Relaxed structures: Sc3ZrCo8

In Sc3ZrCo8, one Sc atom in 9 (next to 12 Co, 1 Sc and 3 Zr) was replaced by Cd or Hf. All runs used one cell of 36 atoms, in which the atoms and the lattice relaxed.

Sc3ZrCo8 (started in R3m), relaxed in HSEsol (doubtful: the cells may be in different spin or electronic states, so their differences needn't come from the stated change):
{"group": "Cm", "cell": {"a": 8.199, "b": 4.736, "c": 8.201, "beta": 109.43}, "sites": [["Co", "2a", 0.0604, 0, 0.6842], ["Co", "2a", 0.0614, 0.5, 0.1826], ["Co", "2a", 0.3112, 0.5, 0.4334], ["Co", "2a", 0.3114, 0, 0.9344], ["Co", "4b", 0.3106, 0.2509, 0.1826], ["Co", "4b", 0.3119, 0.2514, 0.6842], ["Sc", "2a", 0.0005, 0, 0.0015], ["Sc", "2a", 0.1248, 0, 0.3743], ["Sc", "2a", 0.4968, 0, 0.4903], ["Zr", "2a", 0.1225, 0.5, 0.8675]]}

Sc3ZrCo8 (started in R3m), relaxed in HSE06 (doubtful: the cells may be in different spin or electronic states, so their differences needn't come from the stated change):
{"group": "Cm", "cell": {"a": 8.278, "b": 4.783, "c": 8.28, "beta": 109.43}, "sites": [["Co", "2a", 0.0604, 0, 0.6843], ["Co", "2a", 0.0614, 0.5, 0.1824], ["Co", "2a", 0.3112, 0.5, 0.4334], ["Co", "2a", 0.3114, 0, 0.9345], ["Co", "4b", 0.3105, 0.2509, 0.1825], ["Co", "4b", 0.312, 0.2515, 0.6844], ["Sc", "2a", 0.0004, 0, 0.0014], ["Sc", "2a", 0.1249, 0, 0.3745], ["Sc", "2a", 0.4968, 0, 0.4903], ["Zr", "2a", 0.1225, 0.5, 0.8674]]}

Cd substituting for Sc (next to 12 Co, 1 Sc and 3 Zr) in Sc3ZrCo8 (R3m), 1 in 9, spin-polarized, relaxed in r2SCAN (doubtful: the cells may be in different spin or electronic states, so their differences needn't come from the stated change):
36
Lattice="2.4601 1.4203 7.9866 -7.3393 -4.2373 -0.0167 7.3249 -4.2124 0.0084" pbc="T T T"
Sc -7.332 -4.232 -0.012
Sc -2.443 -4.225 -0.004
Cd 2.441 -4.218 0.012
Co -4.888 -2.84 0.52
Co -0.015 -2.805 0.529
Co 4.902 -2.797 0.552
Zr 0.064 -5.591 1.024
Zr 4.821 -5.581 1.026
Zr 2.451 -1.476 1.026
Co -2.434 -5.625 2.529
Co 2.434 -5.647 2.518
Co -6.108 -3.552 2.501
Co -3.672 -3.539 2.505
Co -1.242 -3.505 2.509
Co 1.2 -3.51 2.518
Co 3.67 -3.509 2.548
Co 6.125 -3.5 2.545
Co -0.013 -1.402 2.514
Sc -0.03 -5.645 4.034
Sc 4.873 -5.595 4.047
Sc 2.465 -1.424 4.047
Co -2.446 -4.219 4.511
Co 2.432 -4.224 4.517
Co 0.011 -0.001 4.52
Sc -4.892 -2.828 4.982
Sc -0.007 -2.814 4.991
Sc 4.895 -2.802 5.119
Co -1.223 -4.914 6.513
Co 1.225 -4.92 6.503
Co 3.664 -4.915 6.521
Co -2.437 -2.813 6.503
Co 2.449 -2.811 6.521
Co 7.346 -2.806 6.53
Co -1.199 -0.7 6.515
Co 1.233 -0.696 6.511
Co 3.682 -0.681 6.523

Cd substituting for Sc (next to 12 Co, 1 Sc and 3 Zr) in Sc3ZrCo8 (R3m), 1 in 9, spin-polarized, relaxed in PBEsol (doubtful: the cells may be in different spin or electronic states, so their differences needn't come from the stated change):
36
Lattice="2.4006 1.386 7.8418 -7.201 -4.1575 -0.0003 7.2012 -4.1578 0.0001" pbc="T T T"
Sc -2.4 -4.158 0.003
Cd 2.401 -4.158 0.004
Sc 0 0 0.003
Co -4.8 -2.792 0.518
Co -0.017 -2.761 0.518
Co 4.817 -2.763 0.52
Zr 0.04 -5.521 1.003
Zr 4.761 -5.52 1.004
Zr 2.401 -1.432 1.004
Co -2.392 -5.541 2.482
Co 2.4 -5.545 2.493
Co -6.003 -3.476 2.477
Co -3.598 -3.475 2.477
Co -1.211 -3.461 2.477
Co 1.199 -3.464 2.493
Co 3.604 -3.463 2.499
Co 6.008 -3.459 2.482
Co -0.008 -1.378 2.477
Sc -0.007 -5.548 3.976
Sc 4.801 -5.534 3.976
Sc 2.409 -1.391 3.976
Co -2.4 -4.155 4.437
Co 0.002 -0.001 4.437
Co 2.399 -4.159 4.453
Sc 2.401 -6.928 4.921
Sc 0.001 -2.772 4.921
Sc 4.801 -2.772 4.985
Co 3.6 -4.865 6.405
Co -1.19 -4.842 6.403
Co 1.206 -4.847 6.4
Co -2.4 -2.781 6.397
Co 2.387 -2.765 6.405
Co 7.214 -2.767 6.403
Co -1.197 -0.707 6.403
Co 1.192 -0.688 6.398
Co 3.59 -0.684 6.403

Cd substituting for Sc (next to 12 Co, 1 Sc and 3 Zr) in Sc3ZrCo8 (R3m), 1 in 9, spin-polarized, relaxed in HSEsol (doubtful):
36
Lattice="2.9909 1.7268 8.226 -7.718 -4.456 -0.512 7.4043 -3.9125 0.256" pbc="T T T"
Sc -2.68 -4.299 -0.244
Cd 2.357 -4.097 0.014
Co -5.121 -3.004 0.203
Sc 7.382 -3.903 0.268
Co -0.121 -2.751 0.459
Co 4.95 -2.6 0.695
Zr -0.077 -5.503 0.894
Zr 4.805 -5.371 1.077
Zr 2.479 -1.341 1.077
Co -6.306 -3.654 2.111
Co -2.593 -5.595 2.244
Co -3.785 -3.556 2.24
Co -1.277 -3.453 2.367
Co 2.439 -5.439 2.535
Co 1.236 -3.356 2.535
Co 0.069 -1.319 2.496
Co 3.765 -3.285 2.634
Co 6.303 -3.179 2.756
Sc 0.012 -5.451 3.93
Sc 5.047 -5.262 4.149
Sc 2.693 -1.186 4.149
Co -2.442 -4.145 4.304
Co 2.625 -3.943 4.588
Co 7.635 -3.774 4.816
Sc 2.531 -6.72 4.974
Sc 0.173 -2.636 4.974
Sc 5.227 -2.44 5.318
Co -1.092 -4.705 6.348
Co -2.279 -2.689 6.359
Co 1.446 -4.624 6.509
Co -0.922 -0.565 6.472
Co 3.965 -4.537 6.649
Co 2.78 -2.485 6.649
Co 1.573 -0.448 6.615
Co 4.09 -0.334 6.728
Co 7.824 -2.324 6.86

Cd substituting for Sc (next to 12 Co, 1 Sc and 3 Zr) in Sc3ZrCo8 (R3m), 1 in 9, spin-polarized, relaxed in HSE06 (doubtful):
36
Lattice="3.1083 1.7946 8.4447 -7.8697 -4.5435 -0.5941 7.5305 -3.9562 0.297" pbc="T T T"
Sc -0.356 -8.478 -0.269
Sc -2.726 -4.373 -0.269
Cd 2.392 -4.155 0.007
Co -5.204 -3.073 0.168
Co -0.129 -2.774 0.465
Co 5.036 -2.629 0.759
Zr -0.077 -5.581 0.911
Zr 4.894 -5.433 1.113
Zr 2.536 -1.349 1.113
Co -6.411 -3.71 2.096
Co -2.633 -5.683 2.265
Co -3.84 -3.609 2.25
Co -1.284 -3.501 2.393
Co 0.088 -1.326 2.548
Co 2.489 -5.51 2.592
Co 1.267 -3.394 2.592
Co 3.834 -3.322 2.711
Co 6.426 -3.199 2.859
Sc -2.37 -1.369 3.94
Sc 0.017 -5.526 3.992
Sc 2.762 -1.173 4.237
Co -2.465 -4.185 4.352
Co 0.277 0.154 4.649
Co 2.7 -3.977 4.692
Sc 2.58 -6.79 5.088
Sc 0.204 -2.675 5.088
Sc 5.344 -2.45 5.469
Co -1.056 -4.767 6.471
Co -2.291 -2.728 6.469
Co -0.89 -0.568 6.618
Co 1.521 -4.658 6.661
Co 4.083 -4.572 6.811
Co 2.876 -2.482 6.811
Co 1.625 -0.424 6.766
Co 4.197 -0.291 6.915
Co 8.008 -2.291 7.066

Hf substituting for Sc (next to 12 Co, 1 Sc and 3 Zr) in Sc3ZrCo8 (R3m), 1 in 9, relaxed in r2SCAN (doubtful: the cells may be in different spin or electronic states, so their differences needn't come from the stated change):
36
Lattice="2.4027 1.3872 7.8453 -7.2076 -4.1613 -0.0003 7.2073 -4.1607 0.0001" pbc="T T T"
Co 2.402 -6.916 0.517
Co 0.016 -2.784 0.517
Co 4.789 -2.783 0.516
Zr -0.027 -5.564 1.041
Zr -2.376 -1.403 1.04
Zr 2.402 -1.356 1.04
Co 1.193 -7.626 2.483
Co -2.409 -5.539 2.478
Co 2.403 -5.537 2.466
Co -3.596 -3.466 2.483
Co -1.203 -3.475 2.483
Co 1.211 -3.473 2.466
Co 3.592 -3.474 2.461
Co 6.011 -3.477 2.478
Co 0.006 -1.382 2.483
Sc 0.004 -5.545 3.996
Sc -2.404 -1.389 3.996
Sc 2.4 -1.387 3.996
Co -2.403 -4.157 4.447
Co 2.4 -4.162 4.442
Co 0.003 -0.002 4.447
Sc -4.805 -2.774 4.917
Sc 0 -2.774 4.917
Sc 4.805 -2.774 4.885
Co -1.214 -4.863 6.416
Co 1.2 -4.855 6.41
Co 3.604 -4.839 6.415
Co 6.005 -4.839 6.416
Co -2.403 -2.772 6.412
Co 2.416 -2.781 6.415
Co 7.194 -2.78 6.416
Co 1.203 -0.695 6.412
Co 3.616 -0.702 6.416
Sc -4.805 -2.774 7.831
Sc 0 -2.774 7.831
Hf 4.805 -2.774 7.84

Hf substituting for Sc (next to 12 Co, 1 Sc and 3 Zr) in Sc3ZrCo8 (R3m), 1 in 9, relaxed in PBEsol (doubtful: the cells may be in different spin or electronic states, so their differences needn't come from the stated change):
36
Lattice="2.39 1.3798 7.8052 -7.1694 -4.1393 -0.0002 7.1691 -4.1387 0.0001" pbc="T T T"
Co 2.389 -6.882 0.516
Co 0.014 -2.768 0.516
Co 4.766 -2.767 0.515
Zr -0.026 -5.534 1.034
Zr -2.364 -1.395 1.034
Zr 2.389 -1.349 1.034
Co 1.187 -7.585 2.47
Co -2.396 -5.511 2.465
Co 2.39 -5.509 2.455
Co -1.196 -3.457 2.47
Co 1.203 -3.454 2.455
Co 3.574 -3.455 2.451
Co 5.978 -3.458 2.465
Co -3.578 -3.447 2.469
Co 0.006 -1.375 2.469
Sc 0.004 -5.516 3.974
Sc -2.391 -1.382 3.974
Sc 2.387 -1.379 3.974
Co -2.39 -4.136 4.424
Co 2.388 -4.14 4.419
Co 0.003 -0.002 4.424
Sc -4.779 -2.76 4.893
Sc 0 -2.759 4.893
Sc 4.78 -2.759 4.861
Co -1.206 -4.836 6.382
Co 1.194 -4.829 6.378
Co 3.585 -4.815 6.382
Co 5.973 -4.815 6.383
Co -2.39 -2.758 6.379
Co 2.401 -2.766 6.382
Co 7.158 -2.765 6.383
Co 1.196 -0.691 6.379
Co 3.596 -0.697 6.383
Sc -4.779 -2.76 7.792
Sc 0 -2.759 7.792
Hf 4.779 -2.759 7.801

Hf substituting for Sc (next to 12 Co, 1 Sc and 3 Zr) in Sc3ZrCo8 (R3m), 1 in 9, relaxed in HSEsol (doubtful: the cells may be in different spin or electronic states, so their differences needn't come from the stated change):
36
Lattice="2.3673 1.3667 7.7383 -7.1081 -4.1039 0.0026 7.1072 -4.1024 -0.0013" pbc="T T T"
Co 2.367 -6.819 0.51
Co 0.016 -2.746 0.51
Co 4.722 -2.744 0.506
Zr -0.034 -5.49 1.04
Zr -2.337 -1.387 1.038
Zr 2.369 -1.33 1.037
Co 1.173 -7.521 2.45
Co -2.377 -5.459 2.445
Co 2.369 -5.459 2.431
Co -3.544 -3.418 2.45
Co -1.189 -3.43 2.45
Co 1.195 -3.425 2.431
Co 3.539 -3.427 2.424
Co 5.929 -3.431 2.443
Co 0.006 -1.36 2.448
Sc 0.006 -5.467 3.953
Sc -2.373 -1.372 3.953
Sc 2.364 -1.369 3.952
Co -2.371 -4.1 4.387
Co 2.365 -4.105 4.383
Co 0.002 -0.002 4.386
Sc -4.74 -2.737 4.841
Sc -0.002 -2.736 4.84
Sc 4.738 -2.735 4.802
Co -1.202 -4.796 6.331
Co 1.185 -4.787 6.326
Co 3.55 -4.77 6.331
Co 5.921 -4.769 6.33
Co -2.372 -2.738 6.327
Co 2.382 -2.746 6.331
Co 7.091 -2.745 6.329
Co 1.182 -0.685 6.326
Co 3.568 -0.694 6.33
Sc -4.741 -2.738 7.718
Sc -0.003 -2.736 7.716
Hf 4.735 -2.737 7.73

Hf substituting for Sc (next to 12 Co, 1 Sc and 3 Zr) in Sc3ZrCo8 (R3m), 1 in 9, relaxed in HSE06 (doubtful: the cells may be in different spin or electronic states, so their differences needn't come from the stated change):
36
Lattice="2.3896 1.3796 7.8127 -7.1749 -4.1424 0.0025 7.1752 -4.143 -0.0013" pbc="T T T"
Co 2.391 -6.884 0.513
Co 0.017 -2.773 0.513
Co 4.766 -2.772 0.51
Zr -2.359 -1.399 1.049
Zr 2.392 -1.344 1.048
Zr -0.034 -5.543 1.051
Co 3.573 -3.461 2.445
Co 1.185 -7.594 2.473
Co -2.399 -5.512 2.468
Co 2.392 -5.511 2.452
Co -3.577 -3.451 2.473
Co -1.2 -3.462 2.473
Co 1.207 -3.458 2.452
Co 5.986 -3.465 2.466
Co 0.006 -1.373 2.471
Sc 0.007 -5.52 3.991
Sc -2.396 -1.384 3.991
Sc 2.387 -1.383 3.989
Co -2.392 -4.139 4.43
Co 2.387 -4.145 4.426
Co 0.003 -0.003 4.428
Sc 4.783 -2.762 4.848
Sc -4.785 -2.763 4.887
Sc -0.002 -2.762 4.885
Co -1.214 -4.844 6.393
Co 1.198 -4.832 6.387
Co 3.585 -4.815 6.393
Co 5.977 -4.814 6.392
Co -2.394 -2.764 6.388
Co 2.406 -2.773 6.393
Co 7.157 -2.772 6.391
Co 1.192 -0.691 6.387
Co 3.603 -0.703 6.392
Sc -4.785 -2.764 7.792
Sc -0.003 -2.762 7.791
Hf 4.781 -2.764 7.806
